Crystal record: CaNd2Ni4Ga2 (C2/m)

CaNd2Ni4Ga2 was modelled from CaLa2Ni4Ga2 (C2/m) by replacing La by Nd.

How was it computed?
VASP relaxed the cell in PBEsol, with PBE PAW potentials (Ca_sv, Ni, Ga_d, Nd), a 500 eV cutoff, Gaussian smearing of 0.1 eV. That geometry also served for r2SCAN+SOC (VASP).

Computing times, on virtual CPUs of a shared Intel Xeon server
Method | k-points | One run
PBEsol (VASP) | 8×8×4 | not given
r2SCAN (VASP) | 8×8×4 | not given
r2SCAN+SOC (VASP) | 8×8×4 | not given
PBEsol+DMFT (w2dynamics) | 10×10×4 | 15 min on 8 CPUs
One run is the wall time to compute the 9-atom cell from scratch, at fixed geometry with those k-points, plus any analysis of its bands, orbitals and charges, which differs between methods. DMFT's k-points and times are for primitive cells, which can have fewer atoms, and one run covers its bands and all the iterations of its loop.

PBEsol: Without U the 4f levels lie too near the Fermi level. r2SCAN+SOC: Without U the 4f levels lie too near the Fermi level; the spins' axis needn't be the easy one; such a functional's orbital moments tend to be too small, by 30 to 50% in metallic Fe and Co and several times over in CoO; the orbital moments and any gap depend on which of an open shell's states the run finds, which needn't be the lowest. Bulk CaNd2Ni4Ga2 was computed with parallel spins. At its relaxed geometry under PBEsol, one antiparallel start ends within 15 meV per magnetic atom, so the true order is left open.

Where are the atoms?
data_CaNd2Ni4Ga2
_symmetry_space_group_name_H-M 'C2/m'
_symmetry_Int_Tables_number 12
_cell_length_a 9.958
_cell_length_b 4.114
_cell_length_c 7.983
_cell_angle_alpha 90
_cell_angle_beta 98.83
_cell_angle_gamma 90
loop_
_atom_site_label
_atom_site_fract_x
_atom_site_fract_y
_atom_site_fract_z
Ca1 0 0 0
Ni1 0.0882 0 0.6326
Ni2 0.7416 0 0.0882
Ga1 0.3179 0 0.2166
Nd1 0.3791 0 0.6199

What does the calculation predict?
Property | PBEsol | r2SCAN+SOC
Formation energy (eV/atom) | −0.454 | n/a
Spin moment per atom (μB) | 0.75 | 0.74
Volume per atom (Å³) | 17.95 | n/a

It has no band gap in PBEsol, and the states at the Fermi level are mainly Nd f. Dynamical mean-field theory (PBEsol+DMFT in w2dynamics; U = 8.5 eV and J = 0.93 eV on Ni d; no 4f states) describes the paramagnet at 600 K. Such results depend on U and J. The paramagnet is a Fermi liquid. It has a mass enhancement of 1.2 and no large unscreened d moment.

What is known of its stability?
At 0 K, the machine-learned potential MACE-MPA-0 finds no imaginary vibration in a supercell of 72 atoms.